Relaxed structures: Fe5Ni

Films of Fe5Ni with (010) faces were cut to different thicknesses. Each has the bulk's composition, and bare surfaces. Indices refer to the conventional cell of the ordered crystal (Cmmm). On the cubic axes of the simpler crystal in which Fe and Ni aren't told apart, (010) is of the type {110}. The in-plane lattice was held at the bulk's, and all atoms relaxed.

The (010) surface of Fe5Ni (Cmmm), 3.9 Å film, spin-polarized, relaxed in PBEsol:
12
Lattice="11.7891 0 0 0 2.8126 0 0 0 14.9599" pbc="T T F"
Fe 1.968 0 6.507
Fe 5.895 0 6.516
Fe 9.821 0 6.507
Fe 3.932 1.406 6.516
Fe 7.857 1.406 6.516
Ni 0 1.406 6.554
Ni 0 0 8.406
Fe 3.932 0 8.444
Fe 7.857 0 8.444
Fe 5.895 1.406 8.444
Fe 1.968 1.406 8.453
Fe 9.821 1.406 8.453

The (010) surface of Fe5Ni (Cmmm), 5.9 Å film, spin-polarized, relaxed in PBEsol:
18
Lattice="11.7891 0 0 0 2.8126 0 0 0 16.9199" pbc="T T F"
Fe 1.967 0 6.476
Fe 5.895 0 6.467
Fe 9.822 0 6.476
Fe 3.937 1.406 6.484
Fe 7.852 1.406 6.484
Ni 0 1.406 6.568
Ni 0 0 8.46
Fe 3.932 0 8.46
Fe 7.857 0 8.46
Fe 1.963 1.406 8.46
Fe 5.895 1.406 8.46
Fe 9.826 1.406 8.46
Fe 1.967 0 10.443
Fe 9.822 0 10.443
Ni 0 1.406 10.352
Fe 3.937 1.406 10.436
Fe 7.852 1.406 10.436
Fe 5.895 0 10.453

The (010) surface of Fe5Ni (Cmmm), 7.8 Å film, spin-polarized, relaxed in PBEsol:
24
Lattice="11.7891 0 0 0 2.8126 0 0 0 18.8798" pbc="T T F"
Fe 1.965 0 6.479
Fe 5.895 0 6.487
Fe 9.824 0 6.479
Fe 3.938 1.406 6.506
Fe 7.851 1.406 6.506
Ni 0 1.406 6.561
Fe 1.957 1.406 8.444
Fe 5.895 1.406 8.444
Fe 9.832 1.406 8.444
Ni 0 0 8.474
Fe 3.929 0 8.451
Fe 7.86 0 8.451
Fe 1.957 0 10.436
Fe 5.895 0 10.436
Fe 9.832 0 10.436
Ni 0 1.406 10.406
Fe 3.929 1.406 10.429
Fe 7.86 1.406 10.429
Ni 0 0 12.318
Fe 3.938 0 12.374
Fe 7.851 0 12.374
Fe 1.965 1.406 12.401
Fe 5.895 1.406 12.393
Fe 9.824 1.406 12.401
